Relaxed structures: YCr2Si2

In YCr2Si2, every Si atom was replaced by Ga or Ge. Each began in the structure of YCr2Si2, and the atoms and the lattice relaxed within its symmetry.

YCr2Si2 (I4/mmm), spin-polarized, unstable to distortion according to a learned potential, relaxed in r2SCAN (VASP):
{"group": "I4/mmm", "cell": {"a": 3.983, "c": 10.706}, "sites": [["Cr", "4d", 0, 0.5, 0.25], ["Si", "4e", 0, 0, 0.3889], ["Y", "2a", 0, 0, 0]]}

YCr2Ga2 (I4/mmm), spin-polarized, unstable to distortion according to a learned potential, relaxed in PBEsol (GPAW):
{"group": "I4/mmm", "cell": {"a": 3.792, "c": 11.745}, "sites": [["Cr", "4d", 0, 0.5, 0.25], ["Ga", "4e", 0, 0, 0.3931], ["Y", "2a", 0, 0, 0]]}

YCr2Ge2 (I4/mmm), spin-polarized, unstable to distortion according to a learned potential, relaxed in PBEsol (GPAW):
{"group": "I4/mmm", "cell": {"a": 3.917, "c": 10.908}, "sites": [["Cr", "4d", 0, 0.5, 0.25], ["Ge", "4e", 0, 0, 0.385], ["Y", "2a", 0, 0, 0]]}

YCr2Ge2 (I4/mmm), held on the lattice of YCr2Si2, spin-polarized, relaxed in r2SCAN (VASP):
{"group": "I4/mmm", "cell": {"a": 3.983, "c": 10.707}, "sites": [["Cr", "4d", 0, 0.5, 0.25], ["Ge", "4e", 0, 0, 0.3875], ["Y", "2a", 0, 0, 0]]}

YCr2Ge2 (I4/mmm), held on the lattice of YCr2Si2, spin-polarized, relaxed in PBEsol (GPAW):
{"group": "I4/mmm", "cell": {"a": 3.86, "c": 10.568}, "sites": [["Cr", "4d", 0, 0.5, 0.25], ["Ge", "4e", 0, 0, 0.3852], ["Y", "2a", 0, 0, 0]]}
